Crystal record: Cs4RbAgO2Se (P4/mmm)

Cs4RbAgO2Se was modelled from Cs4RbCuO2Se (P4/mmm) by replacing Cu by Ag.

We optimised the atoms and lattice with plane-wave HSE06 in VASP, keeping the symmetry. For comparison we relaxed it with r2SCAN (VASP), the machine-learned potential SevenNet-l3i5 and PBEsol (Quantum ESPRESSO).

Computing times, on virtual CPUs of a shared AMD EPYC server
Method | k-points | One run
HSE06 (VASP) | 3×3×2 | not given
PBEsol (Quantum ESPRESSO) | 5×5×3 | 1.9 min on 6 CPUs
r2SCAN (VASP) | 5×5×3 | not given
HSEsol (VASP) | 3×3×2 | not given
SevenNet-l3i5 | n/a | under 1 s on 1 CPU
One run is the wall time to compute the 9-atom cell from scratch, at fixed geometry with those k-points, plus any analysis of its bands, orbitals and charges, which differs between methods. Semilocal runs correct the energies, forces and stresses of HSE06 (VASP) for a coarse k-mesh, and a single run's time leaves them out.

The HSE06 k-mesh is coarse, which can put its gap about 0.05 eV off.

The crystal is tetragonal (P4/mmm). Its primitive cell in extended XYZ format, in Å:
9
Lattice="5.9082 0 0 0 5.9082 0 0 0 9.5499" pbc="T T T"
O 0 0 2.758
O 0 0 6.792
Ag 0 0 4.775
Se 2.954 2.954 0
Rb 0 0 0
Cs 0 2.954 2.395
Cs 0 2.954 7.155
Cs 2.954 0 2.395
Cs 2.954 0 7.155

Cs has 2 O at 2.98 and 2 Se at 3.80 Å.

Property | HSE06 | r2SCAN | SevenNet-l3i5 | PBEsol
Band gap (eV) | 2.26 | 1.45 | n/a | n/a
Formation energy (eV/atom) | −0.983 | −1.130 | −0.969 | −1.011
Volume per atom (Å³) | 37.04 | 36.82 | 38.04 | 35.17
Bulk modulus (GPa) | n/a | n/a | 20 | n/a
Harmonic-mean electron mass (m_e) | n/a | 0.546 | n/a | n/a

In HSE06 the gap is nearly direct; the valence edge is mainly O p. SOGGA11 in the program VASP disagrees on the volume per atom, giving 46.09 Å³.

At 0 K, SevenNet-l3i5 finds a vibration that is very soft or unstable.